Relaxed structures: CuInS2

In CuInS2, every S atom was replaced by O or Se. Each began in the structure of CuInS2, and the atoms and the lattice relaxed within its symmetry.

CuInO2 (I-42d), unstable to distortion according to a learned potential, relaxed in PBEsol (VASP):
{"group": "I-42d", "cell": {"a": 4.697, "c": 9.941}, "sites": [["Cu", "4a", 0, 0, 0], ["In", "4b", 0, 0, 0.5], ["O", "8d", 0.2418, 0.25, 0.125]]}

CuInO2 (I-42d), unstable to distortion according to a learned potential, relaxed in PBE (Quantum ESPRESSO):
{"group": "I-42d", "cell": {"a": 4.807, "c": 9.925}, "sites": [["Cu", "4a", 0, 0, 0], ["In", "4b", 0, 0, 0.5], ["O", "8d", 0.2484, 0.25, 0.125]]}

CuInO2 (I-42d), unstable to distortion according to a learned potential, relaxed in AM05 (SIESTA):
{"group": "I-42d", "cell": {"a": 4.723, "c": 10.012}, "sites": [["Cu", "4a", 0, 0, 0], ["In", "4b", 0, 0, 0.5], ["O", "8d", 0.2404, 0.25, 0.125]]}

CuInSe2 (I-42d), held on the lattice of CuInS2, relaxed in PBEsol (VASP):
{"group": "I-42d", "cell": {"a": 5.485, "c": 11.054}, "sites": [["Cu", "4a", 0, 0, 0], ["In", "4b", 0, 0, 0.5], ["Se", "8d", 0.213, 0.25, 0.125]]}

CuInSe2 (I-42d), held on the lattice of CuInS2, relaxed in PBE (Quantum ESPRESSO):
{"group": "I-42d", "cell": {"a": 5.569, "c": 11.217}, "sites": [["Cu", "4a", 0, 0, 0], ["In", "4b", 0, 0, 0.5], ["Se", "8d", 0.2145, 0.25, 0.125]]}

CuInSe2 (I-42d), held on the lattice of CuInS2, relaxed in AM05 (SIESTA):
{"group": "I-42d", "cell": {"a": 5.518, "c": 11.167}, "sites": [["Cu", "4a", 0, 0, 0], ["In", "4b", 0, 0, 0.5], ["Se", "8d", 0.2147, 0.25, 0.125]]}
